Relaxed structures: MgSc3Ni2

In MgSc3Ni2, every Ni atom was replaced by Cu, Pt or Au. Each began in the structure of MgSc3Ni2, and the atoms and the lattice relaxed within its symmetry.

MgSc3Ni2 (P4/mmm), relaxed in r2SCAN (VASP):
{"group": "P4/mmm", "cell": {"a": 3.184, "c": 10.845}, "sites": [["Mg", "1d", 0.5, 0.5, 0.5], ["Ni", "2h", 0.5, 0.5, 0.1469], ["Sc", "1a", 0, 0, 0], ["Sc", "2g", 0, 0, 0.2832]]}

MgSc3Ni2 (P4/mmm), relaxed in PBEsol (VASP):
{"group": "P4/mmm", "cell": {"a": 3.156, "c": 10.762}, "sites": [["Mg", "1d", 0.5, 0.5, 0.5], ["Ni", "2h", 0.5, 0.5, 0.1469], ["Sc", "1a", 0, 0, 0], ["Sc", "2g", 0, 0, 0.2829]]}

MgSc3Cu2 (P4/mmm), relaxed in r2SCAN (VASP):
{"group": "P4/mmm", "cell": {"a": 3.25, "c": 10.917}, "sites": [["Cu", "2h", 0.5, 0.5, 0.1517], ["Mg", "1d", 0.5, 0.5, 0.5], ["Sc", "1a", 0, 0, 0], ["Sc", "2g", 0, 0, 0.2925]]}

MgSc3Cu2 (P4/mmm), relaxed in PBEsol (VASP):
{"group": "P4/mmm", "cell": {"a": 3.22, "c": 10.833}, "sites": [["Cu", "2h", 0.5, 0.5, 0.1514], ["Mg", "1d", 0.5, 0.5, 0.5], ["Sc", "1a", 0, 0, 0], ["Sc", "2g", 0, 0, 0.2925]]}

MgSc3Pt2 (P4/mmm), relaxed in r2SCAN (VASP):
{"group": "P4/mmm", "cell": {"a": 3.39, "c": 10.083}, "sites": [["Mg", "1d", 0.5, 0.5, 0.5], ["Pt", "2h", 0.5, 0.5, 0.1592], ["Sc", "1a", 0, 0, 0], ["Sc", "2g", 0, 0, 0.3067]]}

MgSc3Pt2 (P4/mmm), relaxed in PBEsol (VASP):
{"group": "P4/mmm", "cell": {"a": 3.363, "c": 9.97}, "sites": [["Mg", "1d", 0.5, 0.5, 0.5], ["Pt", "2h", 0.5, 0.5, 0.1586], ["Sc", "1a", 0, 0, 0], ["Sc", "2g", 0, 0, 0.307]]}

MgSc3Au2 (P4/mmm), relaxed in r2SCAN (VASP):
{"group": "P4/mmm", "cell": {"a": 3.458, "c": 10.327}, "sites": [["Au", "2h", 0.5, 0.5, 0.1686], ["Mg", "1d", 0.5, 0.5, 0.5], ["Sc", "1a", 0, 0, 0], ["Sc", "2g", 0, 0, 0.3156]]}

MgSc3Au2 (P4/mmm), relaxed in PBEsol (VASP):
{"group": "P4/mmm", "cell": {"a": 3.436, "c": 10.151}, "sites": [["Au", "2h", 0.5, 0.5, 0.1668], ["Mg", "1d", 0.5, 0.5, 0.5], ["Sc", "1a", 0, 0, 0], ["Sc", "2g", 0, 0, 0.3162]]}

MgSc3Pt2 (P4/mmm), held on the lattice of MgSc3Ni2, relaxed in r2SCAN (VASP):
{"group": "P4/mmm", "cell": {"a": 3.184, "c": 10.844}, "sites": [["Mg", "1d", 0.5, 0.5, 0.5], ["Pt", "2h", 0.5, 0.5, 0.1558], ["Sc", "1a", 0, 0, 0], ["Sc", "2g", 0, 0, 0.3033]]}

MgSc3Pt2 (P4/mmm), held on the lattice of MgSc3Ni2, relaxed in PBEsol (VASP):
{"group": "P4/mmm", "cell": {"a": 3.156, "c": 10.762}, "sites": [["Mg", "1d", 0.5, 0.5, 0.5], ["Pt", "2h", 0.5, 0.5, 0.1556], ["Sc", "1a", 0, 0, 0], ["Sc", "2g", 0, 0, 0.3034]]}
